Crystal record: Sc6Bi4SeS (C2)

Sc6Bi4SeS was derived from Sc3As2Se (Immm) by rearranging the As and Se atoms into a pattern of space group C2/c, then replacing 50% of the Se by S in an ordered pattern, then replacing As by Bi.

How was it computed?
Structure relaxed by r2SCAN in the program VASP. Relaxed separately: PBEsol (VASP) and the machine-learned potential PET-MAD-S 1.6.

Computing times, on virtual CPUs of a shared Intel Xeon server
Method | k-points | One run
r2SCAN (VASP) | 6×5×6 | not given
r2SCAN (GPAW) | 6×5×6 | 21 min on 8 CPUs
PBEsol (VASP) | 6×5×6 | not given
LAK (VASP) | 6×5×6 | not given
PET-MAD-S 1.6 | n/a | under 1 s on 1 CPU
One run is the wall time to compute the 12-atom cell from scratch, at fixed geometry with those k-points, plus any analysis of its bands, orbitals and charges, which differs between methods.

The formation energy's elemental references include the S8 molecule. The density of states is a broadened average over interpolated bands, and can be 20% or more from the value at the Fermi level itself.

Where are the atoms?
data_Sc6Bi4SeS
_symmetry_space_group_name_H-M 'C2'
_symmetry_Int_Tables_number 5
_cell_length_a 7.164
_cell_length_b 12.3
_cell_length_c 7.062
_cell_angle_alpha 90
_cell_angle_beta 109.27
_cell_angle_gamma 90
loop_
_atom_site_label
_atom_site_fract_x
_atom_site_fract_y
_atom_site_fract_z
Sc1 0.2783 0.2401 0.2611
Sc2 0.2209 0.5881 0.2464
Sc3 0.2394 0.4232 0.7402
Bi1 0 0.4066 0
Bi2 0 0.9233 0.5
Bi3 0 0.0844 0
S1 0 0.5824 0.5
Se1 0 0.7532 0
Bi4 0 0.2474 0.5

What is known of its stability?
At 0 K, PET-MAD-S 1.6 finds no imaginary vibration at the zone centre.

What does the calculation predict?
Property | r2SCAN | PBEsol | PET-MAD-S 1.6
Formation energy (eV/atom) | −1.160 | −1.040 | −1.194
Volume per atom (Å³) | 24.47 | 23.50 | 24.38
Bulk modulus (GPa) | n/a | n/a | 65
Density of states within 0.4 eV of E_F (states/eV per atom) | 0.46 | 0.47 | n/a

It has no band gap in r2SCAN, and the states at the Fermi level are mainly Sc d.